BaSbH (R3m)

This crystal was derived from BaPH (R3m) by replacing P by Sb.

Method
r2SCAN: meta-GGA DFT (VASP), gave the structure
HSE06: hybrid DFT (VASP), at the r2SCAN geometry

Computing times, on virtual CPUs of a shared Intel Xeon server
Method | k-points | One run
r2SCAN (VASP) | 7×7×7 | not given
GLLB-SC (GPAW) | 7×7×7 | 34 s on 2 CPUs
r2SCAN-L (VASP) | 7×7×7 | not given
HSE06 (VASP) | 4×4×4 | not given
r2SCAN0 (VASP) | 4×4×4 | not given
RPA@r2SCAN (VASP) | n/a | not given
One run is the wall time to compute the 3-atom cell from scratch, at fixed geometry with those k-points, plus any analysis of its bands, orbitals and charges, which differs between methods. The RPA's time for a cell covers about twenty starts of its program, on the primitive cell and several k-meshes, which count as one run.

Spin-orbit coupling is left out of the gap, though the crystal holds Sb. A mobility here is the drift mobility that phonons alone allow, with no impurities, defects or alloy disorder; a Hall mobility can be 0.6 to 2 times that. It is from the Boltzmann equation at the r2SCAN geometry, with bands fitted to a separate HSE06 run and spin–orbit coupling added. The phonons and couplings are PBEsol's, as the program for them takes no meta-GGA. The phonons are adjusted to match the speeds of sound and zone-centre vibrations of r2SCAN (VASP), and PBEsol's permittivity is lowered by a rule tuned to measured ones. In tests with r2SCAN the mobility was 0.7 to 1.2 times the highest measured one for the purest crystals (Si, Ge, GaAs and InP). Across 33 crystals this ratio was typically 1.3, as it was with PBEsol, and between 0.8 and 5 in four cases out of five. A change of under about 10% can be numerical.

Properties
Band gap (eV): r2SCAN gives 0.65, HSE06 gives 0.93
Formation energy (eV/atom): r2SCAN gives −0.749
Volume per atom (Å³): r2SCAN gives 30.80
Electron mobility at 300 K (mean over directions), in cm²/(V s): r2SCAN gives 57.8

In r2SCAN the gap is indirect; the valence edge is mainly Sb p; the conduction edge is mainly Ba d and Sb p. r2SCAN0 typically makes a semiconductor's gap 0.7 eV too wide. The hybrid r2SCAN0 in the program VASP disagrees on the band gap, giving 1.72 eV. LDA in the program GPAW disagrees on the band gap, giving 0.07 eV.

Stability
At 0 K, r2SCAN finds no imaginary vibration at the zone centre. The RPA's numerical error is about 5 meV per atom in a crystal with a clear gap and 15 in one without, or at times three times that, so it doesn't resolve smaller differences. In RPA@r2SCAN (VASP), at the r2SCAN geometry, this crystal's formation energy from the elements is −0.700 eV/atom.

Structure
The crystal is trigonal (R3m). Its primitive cell in extended XYZ format, in Å:
3
Lattice="2.6415 1.5251 3.823 -2.6415 1.5251 3.823 0 -3.0502 3.823" pbc="T T T"
H 0 0 4.023
Sb 0 0 5.774
Ba 0 0 0.051